Crystal record: KHBrI (Pm)

The starting structure is a calculated one from the Alexandria database (agm005201942).

Structure relaxed by r2SCAN in our DFT code. Also run on that structure: G0W0@HSE06 (VASP). Relaxed separately: PBEsol (VASP).

Computing times, on virtual CPUs of a shared AMD EPYC server
Method | k-points | One run
r2SCAN (our DFT code) | 7×7×5 | 58 s on 1 CPU
PBEsol (VASP) | 7×7×5 | not given
rSCAN (GPAW) | 7×7×5 | not given
MVS (VASP) | 7×7×5 | not given
PBE0 (VASP) | 4×4×3 | not given
HSE06 (VASP) | 4×4×3 | not given
G0W0@HSE06 (VASP) | 4×4×3 | not given
evGW@r2SCAN (VASP) | 3×3×2 | not given
RPA@r2SCAN (VASP) | n/a | not given
G0W0+BSE (VASP) | 7×7×5 | not given
One run is the wall time to compute the 4-atom cell from scratch, at fixed geometry with those k-points, plus any analysis of its bands, orbitals and charges, which differs between methods. The time of a method with +BSE in its name includes its semilocal bands and screening, but not the run whose gap it borrows. The RPA's time for a cell covers about twenty starts of its program, on the primitive cell and several k-meshes, which count as one run.

The G0W0@HSE06 gap is rough, as its basis and k-mesh aren't fully converged. Spin-orbit coupling is left out of the properties listed below, though the crystal holds I. The formation energy's elemental references include the Br2 molecule and the I2 molecule.

The crystal is monoclinic (Pm). Its primitive cell in POSCAR format:
KHBrI
1.0
4.872 0 0.0271
0 4.7021 0
-1.3991 0 6.7408
H K Br I
1 1 1 1
Direct
0.8267 0.5 0.451
0.9979 0 0.996
0.0456 0.5 0.6394
0.5442 0.5 0.1481

K has 2 Br at 3.44 and 4 I at 3.52 to 3.55 Å.

Property | r2SCAN | G0W0@HSE06 | PBEsol
Band gap (eV) | 4.43 | 6.42 | 3.80
Formation energy (eV/atom) | −1.068 | n/a | −0.993
Volume per atom (Å³) | 38.65 | n/a | 37.21
Mean static permittivity | 5.7 | n/a | 6.6
Bulk modulus (GPa) | n/a | n/a | 6
Harmonic-mean electron mass (m_e) | 0.386 | n/a | 0.353

In r2SCAN the gap is indirect; the valence edge is mainly I p; the conduction edge is mainly K s. evGW@r2SCAN tends to overestimate gaps. The self-consistent evGW@r2SCAN in the program VASP gives a band gap of 7.15 eV. LDA in our DFT code disagrees on the volume per atom, giving 33.09 Å³. Excitons were added by the Bethe-Salpeter equation (G0W0+BSE, in VASP), on PBEsol bands moved rigidly to the gap of G0W0@HSE06. In tests, such excitons' binding energies lay up to 35% above those of published calculations. The ions are held still. In a polar crystal their screening weakens the real binding, at times severalfold if it is well under 1 eV. The equation's k-mesh and limited bands can put its refractive index 5% off, or 10% near the absorption edge. Too narrow a borrowed gap puts the excitons too low by as much, and an index too high. In G0W0+BSE, the lowest direct exciton's binding energy is 1.01 eV, the lowest bright exciton's energy is 5.47 eV and the mean refractive index at 589 nm is 1.74. The binding energy counts from the smallest direct gap, and that exciton is bright. The cohesive energies that follow leave out zero-point motion and spin-orbit coupling. Auxiliary-field quantum Monte Carlo (AFQMC, in our DFT code with VASP) gives a cohesive energy of 2.44 ± 0.05 eV/atom at the r2SCAN geometry, while PBEsol gives 2.47, r2SCAN gives 2.40, Hartree-Fock gives 1.67 and the RPA on Hartree-Fock's orbitals gives 2.27.

At 0 K, r2SCAN finds no imaginary vibration at the zone centre, though LDA in our DFT code finds almost no stiffness against one strain. The RPA's numerical error is about 5 meV per atom in a crystal with a clear gap and 15 in one without, or at times three times that, so it doesn't resolve smaller differences. In RPA@r2SCAN (VASP), at the r2SCAN geometry, this crystal's formation energy from the elements is −1.037 eV/atom.